Crystal record: AlIn2Ga9Se3S9 (P31m)

This crystal was modelled from InGa3SeS3 (P3m1; itself made from GaS by substitution) by replacing 33.3% of the In by Al in an ordered pattern.

GPAW relaxed the cell in PBE+D3(BJ), with GPAW's PBE PAW data sets, plane waves to 550 eV, Gaussian smearing of 0.02 eV, D3(BJ) dispersion. That geometry also served for the hybrid r2SCANh (VASP). A copy was also relaxed with the machine-learned potential MACE-MPA-0+D3(BJ).

Computing times, on virtual CPUs of a shared server
Method | k-points | One run
PBE+D3(BJ) (GPAW) | 4×4×1 | 4.3 min on 4 CPUs
LAK (VASP) | 4×4×1 | not given
r2SCANh (VASP) | 2×2×1 | not given
MACE-MPA-0+D3(BJ) | n/a | under 1 s on 1 CPU
One run is the wall time to compute the 24-atom cell from scratch, at fixed geometry with those k-points, plus any analysis of its bands, orbitals and charges, which differs between methods.

The formation energy's elemental references include the S8 molecule.

The crystal is trigonal, P31m (No. 157), with a = 6.383 Å, c = 15.823 Å. Its sites are S 1a (0, 0, 0.8951), 2b (1/3, 2/3, 0.8966), 3c (0, 0.3187, 0.0912), 1a (0, 0, 0.6076), 2b (1/3, 2/3, 0.6063); Ga 1a (0, 0, 0.3169), 2b (1/3, 2/3, 0.3359), 3c (0, 0.3345, 0.8292), 3c (0, 0.3343, 0.6739); Se 3c (0, 0.3214, 0.4071); Al 1a (0, 0, 0.1555); In 2b (1/3, 2/3, 0.1717).

Property | Method and value
Band gap (eV) | PBE+D3(BJ) gives 1.29, r2SCANh gives 2.29
Formation energy (eV/atom) | PBE+D3(BJ) gives −0.678, MACE-MPA-0+D3(BJ) gives −0.683
Volume per atom (Å³) | PBE+D3(BJ) gives 23.26, MACE-MPA-0+D3(BJ) gives 23.68
Bulk modulus (GPa) | MACE-MPA-0+D3(BJ) gives 35

In PBE+D3(BJ) the gap is direct in this ordered cell; the conduction edge is mainly Ga s and S s.

At 0 K, MACE-MPA-0+D3(BJ) finds no imaginary vibration at the zone centre. Its PBE+D3(BJ) energy of mixing from InGa3SeS3 and AlGa3SeS3 in the P3m1 structure is −8 meV/atom.